Orthorhombic Ca3SnSe4 from first principles

The starting structure is a calculated one from the Alexandria database (agm003559794).

Method
Structure relaxed by r2SCAN in the program VASP. Also run on that structure: the hybrid HSE06 (VASP). Relaxed separately: PBEsol (VASP).

Computing times, on virtual CPUs of a shared Intel Xeon server
Method | k-points | One run
r2SCAN (VASP) | 4×4×7 | not given
PBEsol (VASP) | 4×4×7 | not given
TM (VASP) | 4×4×7 | not given
TASK (GPAW) | 4×4×7 | 6.5 min on 2 CPUs
M05-2X (VASP) | 2×2×4 | not given
HSE06 (VASP) | 2×2×4 | not given
One run is the wall time to compute the 8-atom cell from scratch, at fixed geometry with those k-points, plus any analysis of its bands, orbitals and charges, which differs between methods.

The thermal expansion is from quasi-harmonic theory to first order, for the perfect crystal. Against 74 measured crystals, r2SCAN's mean coefficient was typically 10% off, and one time in ten 30% or more. PBEsol's was no worse, at 9% and 21%. The phonons were computed in supercells, with k-meshes of their own. The learned potential's expansion is only a rough guide: typically 10% off PBEsol's, and at times a third or more.

Structure
The crystal is orthorhombic (Cmmm). Its primitive cell in extended XYZ format, in Å:
8
Lattice="4.2391 -5.9861 0 4.2391 5.9861 0 0 0 4.2227" pbc="T T T"
Ca 0 0 0
Ca 2.12 2.993 2.111
Ca 2.12 -2.993 2.111
Se 2.078 0 2.111
Se 6.4 0 2.111
Se 4.239 -3.018 0
Se 4.239 3.018 0
Sn 4.239 0 0

Properties
Method | Band gap (eV) | Formation energy (eV/atom) | Volume per atom (Å³) | Mean linear thermal expansion coefficient at 300 K (10⁻⁶/K)
r2SCAN | 2.06 | −1.816 | 26.79 | 16.4
HSE06 | 2.45 | n/a | n/a | n/a
PBEsol | 1.57 | −1.617 | 25.91 | 15.5

In r2SCAN the gap is indirect; the valence edge is mainly Se p and Sn s; the conduction edge is mainly Ca d. M05-2X typically makes a semiconductor's gap 2.1 eV too wide. The hybrid M05-2X in the program VASP disagrees on the band gap, giving 4.59 eV.

Stability
At 0 K, r2SCAN finds no imaginary vibration at the zone centre.